Relaxed structures: Li2Nb2Se3S

Films of Li2Nb2Se3S with (11-20) faces were cut to different thicknesses. Each has the bulk's composition, and bare surfaces. The in-plane lattice was held at the bulk's, and all atoms relaxed.

Li2Nb2Se3S (P3m1), relaxed in r2SCAN+D3(BJ)-ATM:
{"group": "P3m1", "cell": {"a": 3.466, "c": 13.303}, "sites": [["Li", "1b", "1/3", "2/3", 0.0013], ["Li", "1b", "1/3", "2/3", 0.5101], ["Nb", "1b", "1/3", "2/3", 0.2575], ["Nb", "1b", "1/3", "2/3", 0.7674], ["S", "1a", 0, 0, 0.8826], ["Se", "1a", 0, 0, 0.6412], ["Se", "1c", "2/3", "1/3", 0.132], ["Se", "1c", "2/3", "1/3", 0.3832]]}

The (11-20) surface of Li2Nb2Se3S (P3m1), 3.4 Å film, relaxed in r2SCAN:
16
Lattice="13.4178 0 0 0 6.0321 0 0 0 14.7186" pbc="T T F"
Se 8.17 1.198 6.242
Se 11.704 1.203 6.221
Se 4.948 4.822 6.173
S 1.499 4.822 6.485
Li 6.552 3.005 6.91
Li 13.332 3.053 6.885
Nb 3.218 0.306 7.336
Nb 9.946 5.721 7.342
Nb 9.946 2.705 7.377
Nb 3.218 3.322 7.382
Li 13.332 0.037 7.833
Li 6.552 6.021 7.808
S 1.499 1.806 8.234
Se 4.948 1.806 8.545
Se 8.17 4.214 8.476
Se 11.704 4.219 8.497

The (11-20) surface of Li2Nb2Se3S (P3m1), 3.4 Å film, relaxed in PBEsol:
16
Lattice="13.3367 0 0 0 5.9534 0 0 0 14.7186" pbc="T T F"
Se 11.645 1.105 6.23
Se 4.928 4.843 6.178
Se 8.109 1.094 6.271
S 1.481 4.839 6.515
Li 6.502 2.957 6.781
Li 13.248 3.029 6.765
Nb 3.205 0.379 7.327
Nb 9.892 5.568 7.336
Nb 9.892 2.591 7.383
Nb 3.205 3.355 7.391
Li 6.502 5.933 7.937
Li 13.248 0.052 7.953
S 1.481 1.863 8.204
Se 8.109 4.07 8.447
Se 4.928 1.866 8.54
Se 11.645 4.082 8.488

The (11-20) surface of Li2Nb2Se3S (P3m1), 3.4 Å film, relaxed in r2SCAN+D3(BJ)-ATM:
16
Lattice="13.3033 0 0 0 6.0037 0 0 0 14.7186" pbc="T T F"
Se 8.089 1.167 6.234
Se 11.618 1.172 6.212
Se 4.918 4.823 6.165
S 1.473 4.825 6.471
Li 6.495 2.99 6.879
Li 13.218 3.041 6.851
Nb 3.189 0.331 7.333
Nb 9.863 5.666 7.339
Nb 9.863 2.664 7.379
Nb 3.189 3.333 7.386
Li 6.495 5.991 7.839
Li 13.218 0.039 7.867
S 1.473 1.823 8.247
Se 8.089 4.168 8.484
Se 11.618 4.173 8.507
Se 4.918 1.822 8.553

The (11-20) surface of Li2Nb2Se3S (P3m1), 5.2 Å film, relaxed in r2SCAN:
24
Lattice="13.4178 0 0 0 6.0321 0 0 0 16.4372" pbc="T T F"
Se 8.141 0.986 6.233
Se 11.827 1.076 6.217
Se 5.02 4.95 6.204
S 1.428 5.005 6.4
Li 6.542 2.942 6.671
Li 13.337 3.097 6.745
Nb 9.977 2.537 6.82
Nb 3.17 3.495 6.837
Li 13.383 0.079 8.219
Nb 9.888 0.332 8.219
Se 4.803 1.806 8.219
S 1.618 1.97 8.219
Se 8.296 4.081 8.219
Se 11.568 4.228 8.219
Nb 3.085 5.711 8.219
Li 6.587 6.002 8.219
Nb 9.977 2.537 9.617
Nb 3.17 3.495 9.601
Li 13.337 3.097 9.693
Li 6.542 2.942 9.766
S 1.428 5.005 10.037
Se 8.141 0.986 10.204
Se 11.827 1.076 10.221
Se 5.02 4.95 10.234

The (11-20) surface of Li2Nb2Se3S (P3m1), 5.2 Å film, relaxed in r2SCAN+D3(BJ)-ATM:
24
Lattice="13.3033 0 0 0 6.0037 0 0 0 16.4372" pbc="T T F"
Se 8.064 0.97 6.231
Se 11.737 1.065 6.211
Se 4.987 4.935 6.203
S 1.407 4.991 6.398
Li 6.486 2.924 6.668
Li 13.222 3.083 6.743
Nb 9.894 2.529 6.82
Nb 3.144 3.475 6.837
Li 13.265 0.085 8.219
Nb 9.796 0.325 8.219
Se 4.774 1.799 8.219
S 1.593 1.963 8.219
Se 8.212 4.053 8.219
Se 11.48 4.213 8.219
Nb 3.058 5.689 8.219
Li 6.528 5.97 8.219
Nb 9.894 2.529 9.617
Nb 3.144 3.475 9.6
Li 13.222 3.083 9.694
Li 6.486 2.924 9.77
S 1.407 4.991 10.039
Se 8.064 0.97 10.206
Se 11.737 1.065 10.226
Se 4.987 4.935 10.234

The (11-20) surface of Li2Nb2Se3S (P3m1), 6.9 Å film, relaxed in r2SCAN:
32
Lattice="13.4178 0 0 0 6.0321 0 0 0 18.1558" pbc="T T F"
Se 8.192 1.058 6.23
Se 4.893 4.989 6.236
Se 11.733 1.059 6.262
S 1.482 4.926 6.488
Li 6.544 3.037 6.567
Li 13.367 3.015 6.721
Nb 9.956 2.666 6.943
Nb 3.161 3.359 7.042
Li 6.553 6.008 7.891
Li 13.38 0.039 7.986
Nb 9.946 0.063 8.149
S 1.556 1.904 8.237
Se 4.933 1.903 8.228
Se 8.234 4.11 8.229
Se 11.656 4.126 8.245
Nb 3.155 5.995 8.209
Se 8.234 1.094 9.927
Se 11.656 1.11 9.911
Nb 3.155 2.979 9.947
S 1.556 4.92 9.918
Se 4.933 4.919 9.928
Nb 9.946 3.079 10.007
Li 13.38 3.055 10.17
Li 6.553 2.992 10.264
Nb 3.161 0.343 11.114
Nb 9.956 5.682 11.213
Li 13.367 6.031 11.435
Li 6.544 0.021 11.589
S 1.482 1.909 11.667
Se 4.893 1.973 11.919
Se 8.192 4.074 11.926
Se 11.733 4.075 11.894

The (11-20) surface of Li2Nb2Se3S (P3m1), 6.9 Å film, relaxed in PBEsol:
32
Lattice="13.3367 0 0 0 5.9534 0 0 0 18.1558" pbc="T T F"
Se 8.183 1.023 6.309
Se 4.833 4.946 6.306
Se 11.619 1.02 6.352
S 1.501 4.871 6.54
Li 6.504 2.988 6.586
Li 13.289 2.96 6.749
Nb 9.895 2.725 6.962
Nb 3.133 3.233 6.999
Li 6.513 5.946 7.933
Li 13.321 0.038 8.031
Nb 9.88 0.015 8.186
Nb 3.139 5.953 8.207
S 1.547 1.902 8.278
Se 4.905 1.919 8.269
Se 8.145 4.032 8.26
Se 11.614 4.055 8.275
Se 8.145 1.055 9.896
Se 11.614 1.078 9.881
Nb 3.139 2.976 9.949
S 1.547 4.879 9.878
Se 4.905 4.896 9.887
Nb 9.88 2.992 9.97
Li 13.321 3.015 10.125
Li 6.513 2.97 10.223
Nb 3.133 0.256 11.157
Nb 9.895 5.701 11.194
Li 13.289 5.937 11.406
Li 6.504 0.011 11.57
S 1.501 1.894 11.616
Se 4.833 1.97 11.85
Se 8.183 4 11.847
Se 11.619 3.997 11.804

The (11-20) surface of Li2Nb2Se3S (P3m1), 6.9 Å film, relaxed in r2SCAN+D3(BJ)-ATM:
32
Lattice="13.3033 0 0 0 6.0037 0 0 0 18.1558" pbc="T T F"
Se 8.116 1.045 6.229
Se 4.859 4.974 6.239
Se 11.641 1.046 6.262
S 1.46 4.91 6.487
Li 6.49 3.023 6.574
Li 13.251 2.999 6.728
Nb 9.871 2.668 6.93
Nb 3.132 3.332 7.03
Li 6.501 5.982 7.911
Li 13.264 0.038 8.006
Nb 9.86 0.05 8.14
Se 4.902 1.907 8.24
Se 8.152 4.077 8.243
Nb 3.129 5.979 8.202
S 1.531 1.906 8.251
Se 11.566 4.095 8.259
Se 8.152 1.076 9.913
Se 11.566 1.093 9.897
S 1.531 4.907 9.905
Se 4.902 4.909 9.916
Nb 3.129 2.977 9.954
Nb 9.86 3.052 10.016
Li 6.501 2.98 10.245
Li 13.264 3.039 10.15
Nb 3.132 0.33 11.126
Nb 9.871 5.669 11.226
Li 13.251 6.001 11.428
Li 6.49 0.021 11.581
S 1.46 1.908 11.669
Se 4.859 1.972 11.917
Se 8.116 4.047 11.927
Se 11.641 4.047 11.894

The (11-20) surface of Li2Nb2Se3S (P3m1), 8.6 Å film, relaxed in r2SCAN:
40
Lattice="13.4178 0 0 0 6.0321 0 0 0 19.8744" pbc="T T F"
Se 8.077 1.062 6.123
Se 11.896 1.088 6.105
Se 4.845 4.984 6.21
S 1.502 4.938 6.449
Li 6.561 3.115 6.566
Li 13.346 3.105 6.736
Nb 9.986 2.395 6.809
Nb 3.123 3.272 6.87
Li 6.495 5.945 7.921
Li 0.012 6.009 8.034
Se 8.36 4.084 8.119
Nb 3.15 6.028 8.118
Se 4.89 1.943 8.207
Se 11.527 4.102 8.163
S 1.574 1.938 8.259
Nb 9.937 0.27 8.361
Se 8.031 0.984 9.937
Se 11.838 1.015 9.937
Nb 9.929 2.833 9.937
Nb 3.165 2.933 9.937
Li 0.009 3.168 9.937
Li 6.583 3.165 9.937
S 1.684 5.028 9.937
Se 4.794 5.026 9.937
Nb 9.937 0.27 11.514
S 1.574 1.938 11.616
Se 4.89 1.943 11.667
Se 11.527 4.102 11.711
Se 8.36 4.084 11.755
Li 0.012 6.009 11.841
Nb 3.15 6.028 11.757
Li 6.495 5.945 11.953
Nb 3.123 3.272 13.005
Nb 9.986 2.395 13.065
Li 13.346 3.105 13.138
Li 6.561 3.115 13.309
S 1.502 4.938 13.426
Se 4.845 4.984 13.664
Se 8.077 1.062 13.752
Se 11.896 1.088 13.769

The (11-20) surface of Li2Nb2Se3S (P3m1), 8.6 Å film, relaxed in PBEsol:
40
Lattice="13.3367 0 0 0 5.9534 0 0 0 19.8744" pbc="T T F"
Se 8.016 1.022 6.201
Se 11.822 1.026 6.206
Se 4.771 4.944 6.29
S 1.535 4.881 6.516
Li 6.514 3.102 6.596
Nb 9.921 2.377 6.841
Li 13.279 3.074 6.773
Nb 3.1 3.148 6.864
Li 6.446 5.86 7.983
Se 8.312 4.037 8.14
Li 0.033 5.908 8.1
Nb 3.13 0.02 8.16
Se 4.875 1.942 8.238
Se 11.46 4.051 8.185
S 1.547 1.926 8.288
Nb 9.88 0.253 8.355
Se 7.996 0.976 9.937
Se 11.752 1.007 9.937
Nb 9.871 2.834 9.937
Nb 3.141 2.92 9.937
Li 0.006 3.123 9.937
Li 6.554 3.129 9.937
S 1.672 4.968 9.937
Se 4.77 4.97 9.937
Nb 9.88 0.253 11.52
S 1.547 1.926 11.586
Se 4.875 1.942 11.636
Nb 3.13 0.02 11.714
Se 8.312 4.037 11.735
Se 11.46 4.051 11.689
Li 0.033 5.908 11.775
Li 6.446 5.86 11.891
Nb 9.921 2.377 13.033
Nb 3.1 3.148 13.011
Li 13.279 3.074 13.102
Li 6.514 3.102 13.279
S 1.535 4.881 13.358
Se 4.771 4.944 13.584
Se 8.016 1.022 13.674
Se 11.822 1.026 13.668

The (11-20) surface of Li2Nb2Se3S (P3m1), 8.6 Å film, relaxed in r2SCAN+D3(BJ)-ATM:
40
Lattice="13.3033 0 0 0 6.0037 0 0 0 19.8744" pbc="T T F"
Se 8.002 1.043 6.14
Se 11.812 1.075 6.106
Se 4.808 4.968 6.219
S 1.487 4.922 6.457
Li 6.504 3.102 6.571
Li 13.234 3.094 6.745
Nb 9.908 2.385 6.814
Nb 3.096 3.241 6.868
Li 6.437 5.911 7.947
Nb 3.122 0.005 8.127
Se 8.276 4.061 8.125
Li 0.01 5.976 8.055
Se 4.864 1.942 8.216
Se 11.441 4.083 8.174
S 1.544 1.936 8.268
Nb 9.848 0.26 8.359
Se 7.951 0.976 9.937
Se 11.742 1.011 9.937
Nb 9.841 2.829 9.937
Nb 3.137 2.929 9.937
Li 6.529 3.15 9.937
Li 0.001 3.155 9.937
S 1.653 5.01 9.937
Se 4.768 5.008 9.937
Nb 9.848 0.26 11.515
S 1.544 1.936 11.607
Nb 3.122 0.005 11.748
Se 4.864 1.942 11.658
Se 8.276 4.061 11.749
Se 11.441 4.083 11.701
Li 0.01 5.976 11.82
Li 6.437 5.911 11.928
Nb 3.096 3.241 13.006
Nb 9.908 2.385 13.061
Li 13.234 3.094 13.129
Li 6.504 3.102 13.303
S 1.487 4.922 13.418
Se 8.002 1.043 13.734
Se 4.808 4.968 13.656
Se 11.812 1.075 13.769
